Relaxed structures: In2GaAl3As6

One point defect at a time was put into In2GaAl3As6: Al vacancy (site 1 of 3); As vacancy (site 2 of 6); As interstitial. The perfect cell has 36 atoms. Its lattice was held, and the atoms relaxed.

In2GaAl3As6 (P3m1), relaxed in r2SCAN:
{"group": "P3m1", "cell": {"a": 4.112, "c": 20.185}, "sites": [["Al", "1a", 0, 0, 0.3747], ["Al", "1b", "1/3", "2/3", 0.0351], ["Al", "1c", "2/3", "1/3", 0.7143], ["As", "1a", 0, 0, 0.4957], ["As", "1a", 0, 0, 0.9972], ["As", "1b", "1/3", "2/3", 0.1561], ["As", "1b", "1/3", "2/3", 0.6765], ["As", "1c", "2/3", "1/3", 0.337], ["As", "1c", "2/3", "1/3", 0.8361], ["Ga", "1a", 0, 0, 0.8753], ["In", "1b", "1/3", "2/3", 0.5458], ["In", "1c", "2/3", "1/3", 0.2062]]}

In2GaAl3As6 (P3m1), relaxed in PBEsol:
{"group": "P3m1", "cell": {"a": 4.106, "c": 20.132}, "sites": [["Al", "1a", 0, 0, 0.3746], ["Al", "1b", "1/3", "2/3", 0.0351], ["Al", "1c", "2/3", "1/3", 0.7141], ["As", "1a", 0, 0, 0.4959], ["As", "1a", 0, 0, 0.9972], ["As", "1b", "1/3", "2/3", 0.1564], ["As", "1b", "1/3", "2/3", 0.6764], ["As", "1c", "2/3", "1/3", 0.3369], ["As", "1c", "2/3", "1/3", 0.8361], ["Ga", "1a", 0, 0, 0.8752], ["In", "1b", "1/3", "2/3", 0.5458], ["In", "1c", "2/3", "1/3", 0.2063]]}

A neutral Al vacancy (site 1 of 3) in In2GaAl3As6 (P3m1), 36-atom cell, spin-polarized, relaxed in r2SCAN:
{"group": "P31m", "cell": {"a": 7.122, "c": 20.185}, "sites": [["Al", "2b", "1/3", "2/3", 0.9533], ["Al", "3c", 0, 0.3326, 0.6244], ["Al", "3c", 0, 0.6667, 0.2833], ["As", "1a", 0, 0, 0.321], ["As", "1a", 0, 0, 0.9482], ["As", "2b", "1/3", "2/3", 0.3205], ["As", "2b", "1/3", "2/3", 0.8333], ["As", "3c", 0, 0.3299, 0.9991], ["As", "3c", 0, 0.3348, 0.5022], ["As", "3c", 0, 0.6656, 0.1605], ["As", "3c", 0, 0.6684, 0.6619], ["Ga", "3c", 0, 0.3308, 0.1219], ["In", "1a", 0, 0, 0.4535], ["In", "2b", "1/3", "2/3", 0.4522], ["In", "3c", 0, 0.7301, 0.7946]]}

A neutral Al vacancy (site 1 of 3) in In2GaAl3As6 (P3m1), 36-atom cell, spin-polarized, relaxed in PBEsol:
{"group": "P31m", "cell": {"a": 7.112, "c": 20.132}, "sites": [["Al", "2b", "1/3", "2/3", 0.9532], ["Al", "3c", 0, 0.3325, 0.6252], ["Al", "3c", 0, 0.6667, 0.2832], ["As", "1a", 0, 0, 0.3213], ["As", "1a", 0, 0, 0.9456], ["As", "2b", "1/3", "2/3", 0.3207], ["As", "2b", "1/3", "2/3", 0.8326], ["As", "3c", 0, 0.3291, 0.9981], ["As", "3c", 0, 0.335, 0.5026], ["As", "3c", 0, 0.6653, 0.1599], ["As", "3c", 0, 0.6686, 0.6631], ["Ga", "3c", 0, 0.3305, 0.1211], ["In", "1a", 0, 0, 0.4537], ["In", "2b", "1/3", "2/3", 0.4523], ["In", "3c", 0, 0.7316, 0.7958]]}

A neutral As vacancy (site 2 of 6) in In2GaAl3As6 (P3m1), 36-atom cell, spin-polarized, relaxed in r2SCAN:
{"group": "P31m", "cell": {"a": 7.122, "c": 20.185}, "sites": [["Al", "1a", 0, 0, 0.969], ["Al", "2b", "1/3", "2/3", 0.957], ["Al", "3c", 0, 0.3332, 0.6288], ["Al", "3c", 0, 0.6667, 0.2852], ["As", "1a", 0, 0, 0.3238], ["As", "2b", "1/3", "2/3", 0.3232], ["As", "2b", "1/3", "2/3", 0.8369], ["As", "3c", 0, 0.335, 0.5062], ["As", "3c", 0, 0.3352, 0.9986], ["As", "3c", 0, 0.6661, 0.1619], ["As", "3c", 0, 0.6699, 0.667], ["Ga", "3c", 0, 0.3319, 0.1223], ["In", "1a", 0, 0, 0.4567], ["In", "2b", "1/3", "2/3", 0.4554], ["In", "3c", 0, 0.7264, 0.8005]]}

A neutral As vacancy (site 2 of 6) in In2GaAl3As6 (P3m1), 36-atom cell, spin-polarized, relaxed in PBEsol:
{"group": "P31m", "cell": {"a": 7.112, "c": 20.132}, "sites": [["Al", "1a", 0, 0, 0.9624], ["Al", "2b", "1/3", "2/3", 0.9571], ["Al", "3c", 0, 0.3332, 0.6298], ["Al", "3c", 0, 0.6667, 0.285], ["As", "1a", 0, 0, 0.3242], ["As", "2b", "1/3", "2/3", 0.3235], ["As", "2b", "1/3", "2/3", 0.8365], ["As", "3c", 0, 0.3336, 0.9977], ["As", "3c", 0, 0.3353, 0.5067], ["As", "3c", 0, 0.6653, 0.1613], ["As", "3c", 0, 0.6703, 0.6685], ["Ga", "3c", 0, 0.3305, 0.1215], ["In", "1a", 0, 0, 0.4571], ["In", "2b", "1/3", "2/3", 0.4555], ["In", "3c", 0, 0.7281, 0.802]]}

A neutral As interstitial in In2GaAl3As6 (P3m1), 36-atom cell, relaxed in r2SCAN:
37
Lattice="6.1682 3.5612 0 6.1682 -3.5612 0 0 0 -20.1851" pbc="T T T"
As 4.112 0.031 -20.057
As 8.237 -0.014 -20.073
As 6.156 3.547 -20.073
Ga 4.112 0.003 -17.623
Ga 8.224 -0.014 -17.633
Ga 6.169 3.548 -17.633
As 6.168 -1.196 -16.868
As 4.112 2.366 -16.874
As 8.224 2.365 -16.868
Al 4.112 2.345 -14.453
Al 6.177 -1.198 -14.428
Al 8.215 2.363 -14.428
As 10.28 1.154 -13.76
As 2.065 1.177 -13.69
As 6.16 1.177 -13.69
In 10.28 1.065 -11.169
In 2.099 1.183 -11.065
In 6.125 1.183 -11.065
As 6.204 -3.534 -10.077
As 4.112 -0.157 -10.148
As 8.188 0.027 -10.077
As 4.112 2.056 -7.955
Al 4.112 -0.301 -7.681
Al 6.142 -3.482 -7.618
Al 8.25 0.079 -7.618
As 6.264 -1.137 -6.813
As 8.128 2.424 -6.813
As 10.28 -0.095 -6.011
In 6.146 -1.252 -4.168
In 8.246 2.309 -4.168
In 4.112 2.303 -3.73
As 1.977 1.091 -3.067
As 6.247 1.091 -3.067
As 4.112 -2.329 -2.974
Al 4.112 -2.329 -0.573
Al 2.031 1.166 -0.634
Al 6.193 1.166 -0.634

A neutral As interstitial in In2GaAl3As6 (P3m1), 36-atom cell, relaxed in PBEsol:
37
Lattice="6.159 3.5559 0 6.159 -3.5559 0 0 0 -20.1317" pbc="T T T"
As 4.106 0.025 -20.007
As 8.223 -0.019 -20.024
As 6.148 3.537 -20.024
Ga 4.106 0.002 -17.573
Ga 8.211 -0.015 -17.585
Ga 6.16 3.541 -17.585
As 6.159 -1.195 -16.824
As 4.106 2.364 -16.832
As 8.212 2.361 -16.824
Al 6.169 -1.189 -14.382
Al 4.106 2.348 -14.411
Al 8.202 2.367 -14.382
As 10.265 1.161 -13.722
As 2.063 1.184 -13.648
As 6.149 1.184 -13.648
In 10.265 1.076 -11.137
In 2.102 1.195 -11.031
In 6.11 1.195 -11.031
As 4.106 -0.144 -10.098
As 6.196 -3.514 -10.042
As 8.176 0.042 -10.042
As 4.106 2.084 -7.995
Al 6.128 -3.463 -7.584
Al 4.106 -0.273 -7.622
Al 8.243 0.093 -7.584
As 1.953 -1.122 -6.786
As 6.259 -1.122 -6.786
As 10.265 -0.037 -5.994
In 6.134 -1.292 -4.162
In 8.237 2.263 -4.162
In 4.106 2.247 -3.768
As 1.974 1.052 -3.068
As 6.238 1.052 -3.068
As 10.265 1.179 -2.979
Al 4.106 -2.334 -0.573
Al 2.031 1.16 -0.636
Al 6.181 1.16 -0.636
